Relaxed structures: TiSi

In TiSi, one Si atom in 16 was replaced by Ge, As or In. All runs used one cell of 32 atoms, in which the atoms and the lattice relaxed.

Ge substituting for Si in TiSi (Pnma), 1 in 16, relaxed in PBE:
32
Lattice="-6.5483 0 -5.0154 6.55 0 -5.0176 0.0009 -7.306 -5.0165" pbc="T T T"
Si 0.293 -6.393 -11.809
Si -2.987 -6.393 -10.767
Ge 3.589 -6.393 -10.808
Ti -1.152 -4.569 -10.678
Ti -5.397 -6.393 -9.385
Ti 1.15 -6.393 -9.383
Ti 1.15 -2.734 -9.389
Si -3.564 -4.568 -9.298
Si 2.977 -4.547 -9.281
Si -0.283 -4.564 -8.256
Si 6.256 -4.567 -8.254
Si -0.293 -0.912 -8.253
Ti -2.096 -6.393 -8.214
Ti 4.428 -6.393 -8.16
Ti -2.118 -2.745 -8.168
Ti 4.431 -2.734 -8.169
Ti 2.117 -4.567 -6.872
Ti -4.443 -4.544 -6.884
Ti -4.432 -0.913 -6.871
Ti 2.106 -0.935 -6.886
Si 0.289 -6.393 -6.792
Si -6.26 -2.741 -6.794
Si 0.289 -2.739 -6.796
Ti -1.131 -4.542 -5.656
Si -2.984 -2.738 -5.746
Si 3.565 -2.741 -5.747
Ti -1.153 -0.911 -5.661
Ti 5.418 -0.937 -5.657
Ti 1.149 -2.746 -4.373
Si -3.565 -0.912 -4.281
Si 2.976 -0.932 -4.265
Si -0.284 -0.915 -3.24

As substituting for Si in TiSi (Pnma), 1 in 16, relaxed in PBE:
32
Lattice="-6.5334 0 -5.0105 6.5364 0 -5.0144 0.0015 -7.3204 -5.0125" pbc="T T T"
Si 0.276 -6.405 -11.808
Si -2.974 -6.405 -10.76
As 3.594 -6.405 -10.804
Ti -1.148 -4.573 -10.669
Ti -5.385 -6.405 -9.378
Ti 1.17 -6.405 -9.392
Ti 1.143 -2.73 -9.383
Si -3.556 -4.58 -9.287
Si 2.956 -4.525 -9.25
Si -0.275 -4.576 -8.253
Si 6.239 -4.577 -8.251
Ti -2.088 -6.405 -8.203
Ti 4.41 -6.405 -8.178
Ti -2.111 -2.756 -8.159
Ti 4.424 -2.735 -8.161
Si -0.296 -0.913 -8.249
Ti -4.427 -4.567 -6.871
Ti 2.115 -4.57 -6.858
Ti -4.419 -0.921 -6.856
Ti 2.107 -0.923 -6.873
Si 0.306 -6.405 -6.796
Si -6.246 -2.748 -6.792
Si 0.288 -2.742 -6.794
Ti -1.132 -4.561 -5.657
Si -2.975 -2.746 -5.737
Si 3.56 -2.745 -5.739
Ti -1.149 -0.918 -5.657
Ti 5.403 -0.929 -5.659
Ti 1.141 -2.76 -4.371
Si -3.557 -0.911 -4.275
Si 2.954 -0.965 -4.237
Si -0.276 -0.914 -3.24

In substituting for Si in TiSi (Pnma), 1 in 16, relaxed in PBE:
32
Lattice="-6.5816 0 -5.042 6.5876 0 -5.0498 0.003 -7.3569 -5.0459" pbc="T T T"
Si 0.341 -6.437 -11.864
In 3.637 -6.437 -10.936
Si -3.022 -6.437 -10.839
Ti -1.157 -4.617 -10.742
Ti -5.428 -6.437 -9.437
Ti 1.139 -6.437 -9.404
Si -3.579 -4.606 -9.355
Ti 1.154 -2.738 -9.447
Si 2.993 -4.551 -9.316
Ti -2.036 -6.437 -8.387
Si -0.268 -4.585 -8.3
Si 6.285 -4.607 -8.289
Si -0.3 -0.91 -8.285
Ti 4.454 -6.437 -8.163
Ti -2.124 -2.777 -8.209
Ti 4.461 -2.741 -8.213
Ti -4.502 -4.498 -6.951
Ti 2.082 -1.02 -6.955
Ti 2.113 -4.603 -6.901
Ti -4.471 -0.915 -6.898
Si 0.258 -6.437 -6.819
Si -6.298 -2.765 -6.836
Si 0.286 -2.752 -6.84
Si 3.581 -2.774 -5.777
Si -3.003 -2.744 -5.773
Ti -1.081 -4.49 -5.666
Ti 5.503 -1.028 -5.67
Ti -1.16 -0.901 -5.696
Ti 1.151 -2.78 -4.401
Si 2.99 -0.967 -4.27
Si -3.582 -0.912 -4.309
Si -0.271 -0.933 -3.254
